Crystal record: CsZnTlCl4 (I4mm)

This crystal was modelled from CsMgTlF4 (I4mm) by replacing Mg by Zn, then replacing F by Cl.

Method
Structure relaxed by HSE06 in our DFT code. Relaxed separately: r2SCAN (our DFT code) and r2SCAN+SOC (our DFT code).

Computing times, on virtual CPUs of a shared AMD EPYC server
Method | k-points | One run
HSE06 (our DFT code) | 5×5×5 | 67 s on 2 CPUs
r2SCAN (our DFT code) | 5×5×5 | 53 s on 1 CPU
r2SCAN+SOC (our DFT code) | 5×5×5 | 96 s on 1 CPU
rMS-RPBEl (VASP) | 5×5×5 | not given
DSH (VASP) | 3×3×3 | not given
HSE06+BSE (VASP) | 5×5×5 | not given
One run is the wall time to compute the 7-atom cell from scratch, at fixed geometry with those k-points, plus any analysis of its bands, orbitals and charges, which differs between methods. One run of DSH (VASP) leaves out the run for its permittivity. The time of a method with +BSE in its name includes its semilocal bands and screening, but not the run whose gap it borrows.

A machine-learned potential finds that this structure, once disturbed, distorts and gains at least 50 meV per atom.

Structure
The crystal is tetragonal (I4mm). Its primitive cell in extended XYZ format, in Å:
7
Lattice="0 3.6207 -3.6207 0 3.6207 3.6207 8.2611 -3.6207 0" pbc="T T T"
Cl 7.949 0 0
Cl 3.227 0 0
Cl 5.54 1.81 -1.81
Cl 5.54 1.81 1.81
Zn 5.588 0 0
Cs 8.042 3.621 0
Tl 3.548 3.621 0

Tl has 4 Cl at 3.24 Å; Zn has 6 Cl at 2.36 to 2.56 Å.

Stability
At 0 K, HSE06 finds it unstable, with imaginary vibration at the zone centre (down to 35i cm⁻¹), though r2SCAN finds no imaginary vibration at the zone centre.

Properties
Property | Method and value
Band gap (eV) | HSE06 gives 4.72, r2SCAN gives 3.93, r2SCAN+SOC gives 3.87
Formation energy (eV/atom) | HSE06 gives −1.462, r2SCAN gives −1.586, r2SCAN+SOC gives −1.559
Volume per atom (Å³) | HSE06 gives 30.94, r2SCAN gives 29.89, r2SCAN+SOC gives 29.90
Harmonic-mean electron mass (m_e) | r2SCAN gives 0.825, r2SCAN+SOC gives 0.816
Harmonic-mean hole mass (m_e) | r2SCAN gives 1.92, r2SCAN+SOC gives 1.89

In HSE06 the gap is indirect. rMS-RPBEl in the program VASP disagrees on the volume per atom, giving 34.75 Å³. Local-orbital LDA in the program SIESTA disagrees on the volume per atom, giving 26.77 Å³. Excitons were added by the Bethe-Salpeter equation (HSE06+BSE, in VASP), on r2SCAN bands moved rigidly to the gap of HSE06. In tests, such excitons' binding energies lay 10 to 90% above those of published calculations. The ions are held still. In a polar crystal their screening weakens the real binding, at times severalfold if it is well under 1 eV. The equation's k-mesh and limited bands can put its refractive index 5% off, or 10% near the absorption edge. HSE06's gap is often 1 to 3 eV too narrow in a wide-gap crystal, and about 1 eV in a thin film, which puts the excitons too low by as much, and an index up to 15% too high. In HSE06+BSE, the lowest direct exciton's binding energy is 0.90 eV, the lowest bright exciton's energy is 4.15 eV and the mean refractive index at 589 nm is 1.96. The binding energy counts from the smallest direct gap, and that exciton is dark or weak.